Relaxed structures: Ba2SrS3

In Ba2SrS3, one Ba atom in 18 was replaced by Ca, Y or La. All runs used one cell of 54 atoms, in which the atoms and the lattice relaxed.

Ba2SrS3 (P-3m1), relaxed in optB88-vdW (CP2K):
{"group": "P-3m1", "cell": {"a": 4.467, "c": 10.96}, "sites": [["Ba", "2d", "1/3", "2/3", 0.327], ["S", "1b", 0, 0, 0.5], ["S", "2d", "1/3", "2/3", 0.8465], ["Sr", "1a", 0, 0, 0]]}

Ca substituting for Ba in Ba2SrS3 (P-3m1), 1 in 18, relaxed in r2SCAN (our DFT code):
{"group": "R3m", "cell": {"a": 13.301, "c": 32.663}, "sites": [["Ba", "3a", 0, 0, 0.6645], ["Ba", "3a", 0, 0, 0.9981], ["Ba", "9b", 0.221, 0.1105, 0.4458], ["Ba", "9b", 0.2212, 0.4425, 0.4459], ["Ba", "9b", 0.2219, 0.111, 0.1132], ["Ba", "18c", 0.0023, 0.3356, 0.9979], ["Ca", "3a", 0, 0, 0.3317], ["S", "3a", 0, 0, 0.1708], ["S", "3a", 0, 0, 0.504], ["S", "3a", 0, 0, 0.8368], ["S", "9b", 0.1057, 0.2114, 0.3861], ["S", "9b", 0.1111, 0.2222, 0.0557], ["S", "9b", 0.1111, 0.2222, 0.7223], ["S", "9b", 0.2118, 0.1059, 0.2764], ["S", "9b", 0.2219, 0.1109, 0.9403], ["S", "9b", 0.2221, 0.111, 0.607], ["S", "18c", 0, 0.3335, 0.5042], ["Sr", "9b", 0.1101, 0.2202, 0.2232], ["Sr", "9b", 0.1103, 0.5551, 0.5557], ["Sr", "9b", 0.111, 0.222, 0.5556]]}

Ca substituting for Ba in Ba2SrS3 (P-3m1), 1 in 18, relaxed in PBEsol (our DFT code):
{"group": "R3m", "cell": {"a": 13.12, "c": 32.209}, "sites": [["Ba", "3a", 0, 0, 0.0019], ["Ba", "3a", 0, 0, 0.3355], ["Ba", "9b", 0.109, 0.5545, 0.8874], ["Ba", "9b", 0.1105, 0.221, 0.5542], ["Ba", "9b", 0.111, 0.222, 0.8868], ["Ba", "18c", 0.0001, 0.3311, 0.6688], ["Ca", "3a", 0, 0, 0.6683], ["S", "3a", 0, 0, 0.1634], ["S", "3a", 0, 0, 0.4961], ["S", "3a", 0, 0, 0.8293], ["S", "9b", 0.106, 0.212, 0.7235], ["S", "9b", 0.111, 0.2219, 0.0596], ["S", "9b", 0.1111, 0.2221, 0.3929], ["S", "9b", 0.2115, 0.1058, 0.6139], ["S", "9b", 0.2222, 0.1111, 0.9443], ["S", "9b", 0.2222, 0.1111, 0.2777], ["S", "18c", 0, 0.3335, 0.4959], ["Sr", "9b", 0.2203, 0.1102, 0.7769], ["Sr", "9b", 0.2217, 0.4434, 0.7776], ["Sr", "9b", 0.2221, 0.111, 0.4444]]}

Y substituting for Ba in Ba2SrS3 (P-3m1), 1 in 18, relaxed in r2SCAN (our DFT code):
{"group": "R3m", "cell": {"a": 13.274, "c": 32.568}, "sites": [["Ba", "3a", 0, 0, 0.0017], ["Ba", "3a", 0, 0, 0.3354], ["Ba", "9b", 0.109, 0.5545, 0.8876], ["Ba", "9b", 0.1107, 0.2214, 0.554], ["Ba", "9b", 0.1108, 0.2215, 0.8868], ["Ba", "18c", 0.0002, 0.3323, 0.6687], ["S", "3a", 0, 0, 0.1637], ["S", "3a", 0, 0, 0.4962], ["S", "3a", 0, 0, 0.8286], ["S", "9b", 0.1008, 0.2016, 0.7209], ["S", "9b", 0.1107, 0.2214, 0.06], ["S", "9b", 0.1107, 0.5554, 0.0597], ["S", "9b", 0.2011, 0.1005, 0.6167], ["S", "9b", 0.2219, 0.4437, 0.611], ["S", "9b", 0.2222, 0.4444, 0.9442], ["S", "18c", 0.0006, 0.3334, 0.8289], ["Sr", "9b", 0.2208, 0.1104, 0.7769], ["Sr", "9b", 0.2211, 0.1106, 0.1114], ["Sr", "9b", 0.2218, 0.1109, 0.4443], ["Y", "3a", 0, 0, 0.6683]]}

Y substituting for Ba in Ba2SrS3 (P-3m1), 1 in 18, relaxed in PBEsol (our DFT code):
{"group": "R3m", "cell": {"a": 13.091, "c": 32.108}, "sites": [["Ba", "3a", 0, 0, 0.6646], ["Ba", "3a", 0, 0, 0.9983], ["Ba", "9b", 0.2211, 0.4422, 0.4457], ["Ba", "9b", 0.2213, 0.1107, 0.446], ["Ba", "9b", 0.2215, 0.1108, 0.1132], ["Ba", "18c", 0.0013, 0.3344, 0.9979], ["S", "3a", 0, 0, 0.1713], ["S", "3a", 0, 0, 0.5038], ["S", "3a", 0, 0, 0.8362], ["S", "9b", 0.1006, 0.2012, 0.3833], ["S", "9b", 0.1104, 0.5552, 0.7223], ["S", "9b", 0.1111, 0.5556, 0.3891], ["S", "9b", 0.202, 0.101, 0.2792], ["S", "9b", 0.2214, 0.1107, 0.9401], ["S", "9b", 0.222, 0.444, 0.2738], ["S", "18c", 0, 0.3338, 0.5043], ["Sr", "9b", 0.1104, 0.2208, 0.2231], ["Sr", "9b", 0.1108, 0.2215, 0.8887], ["Sr", "9b", 0.1109, 0.2218, 0.5557], ["Y", "3a", 0, 0, 0.3317]]}

Y substituting for Ba in Ba2SrS3 (P-3m1), 1 in 18, relaxed in optB88-vdW (CP2K):
{"group": "R3m", "cell": {"a": 13.318, "c": 32.654}, "sites": [["Ba", "3a", 0, 0, 0.3351], ["Ba", "3a", 0, 0, 0.6689], ["Ba", "9b", 0.1086, 0.5543, 0.221], ["Ba", "9b", 0.1107, 0.2214, 0.8872], ["Ba", "9b", 0.1108, 0.2215, 0.2201], ["Ba", "18c", 0.0002, 0.3322, 0.0022], ["S", "3a", 0, 0, 0.1617], ["S", "3a", 0, 0, 0.4966], ["S", "3a", 0, 0, 0.8291], ["S", "9b", 0.1005, 0.201, 0.0544], ["S", "9b", 0.1107, 0.2214, 0.3937], ["S", "9b", 0.1107, 0.5554, 0.3934], ["S", "9b", 0.2008, 0.1004, 0.9501], ["S", "9b", 0.2219, 0.4438, 0.9443], ["S", "9b", 0.2222, 0.4443, 0.2777], ["S", "18c", 0, 0.3339, 0.8285], ["Sr", "9b", 0.2207, 0.1103, 0.1103], ["Sr", "9b", 0.2214, 0.1107, 0.4447], ["Sr", "9b", 0.2217, 0.1109, 0.7777], ["Y", "3a", 0, 0, 0.0016]]}

La substituting for Ba in Ba2SrS3 (P-3m1), 1 in 18, relaxed in r2SCAN (our DFT code):
{"group": "R3m", "cell": {"a": 13.3, "c": 32.648}, "sites": [["Ba", "3a", 0, 0, 0.6646], ["Ba", "3a", 0, 0, 0.9982], ["Ba", "9b", 0.2216, 0.4431, 0.446], ["Ba", "9b", 0.2217, 0.1108, 0.1132], ["Ba", "9b", 0.2222, 0.4444, 0.1131], ["Ba", "18c", 0.0005, 0.3335, 0.6646], ["La", "3a", 0, 0, 0.3315], ["S", "3a", 0, 0, 0.1713], ["S", "3a", 0, 0, 0.5039], ["S", "3a", 0, 0, 0.8367], ["S", "9b", 0.1042, 0.2084, 0.3852], ["S", "9b", 0.1105, 0.5553, 0.7223], ["S", "9b", 0.1111, 0.2221, 0.7224], ["S", "9b", 0.2092, 0.1046, 0.2771], ["S", "9b", 0.2216, 0.1108, 0.9401], ["S", "9b", 0.2221, 0.4441, 0.2737], ["S", "18c", 0.0001, 0.3338, 0.5044], ["Sr", "9b", 0.1108, 0.2216, 0.8887], ["Sr", "9b", 0.1109, 0.2218, 0.5556], ["Sr", "9b", 0.1111, 0.2222, 0.2224]]}

La substituting for Ba in Ba2SrS3 (P-3m1), 1 in 18, relaxed in PBEsol (our DFT code):
{"group": "R3m", "cell": {"a": 13.116, "c": 32.184}, "sites": [["Ba", "3a", 0, 0, 0.0018], ["Ba", "3a", 0, 0, 0.3354], ["Ba", "9b", 0.1097, 0.5549, 0.8873], ["Ba", "9b", 0.1108, 0.2217, 0.8868], ["Ba", "9b", 0.1111, 0.2222, 0.5535], ["Ba", "18c", 0.0001, 0.3338, 0.6687], ["La", "3a", 0, 0, 0.6686], ["S", "3a", 0, 0, 0.1634], ["S", "3a", 0, 0, 0.4962], ["S", "3a", 0, 0, 0.8288], ["S", "9b", 0.1047, 0.2094, 0.7228], ["S", "9b", 0.1108, 0.5554, 0.0595], ["S", "9b", 0.1108, 0.2216, 0.0598], ["S", "9b", 0.2082, 0.1041, 0.6148], ["S", "9b", 0.2219, 0.4438, 0.6111], ["S", "9b", 0.2221, 0.111, 0.2775], ["S", "18c", 0.0004, 0.3334, 0.8291], ["Sr", "9b", 0.2218, 0.1109, 0.1112], ["Sr", "9b", 0.2219, 0.1109, 0.4444], ["Sr", "9b", 0.2222, 0.1111, 0.7776]]}
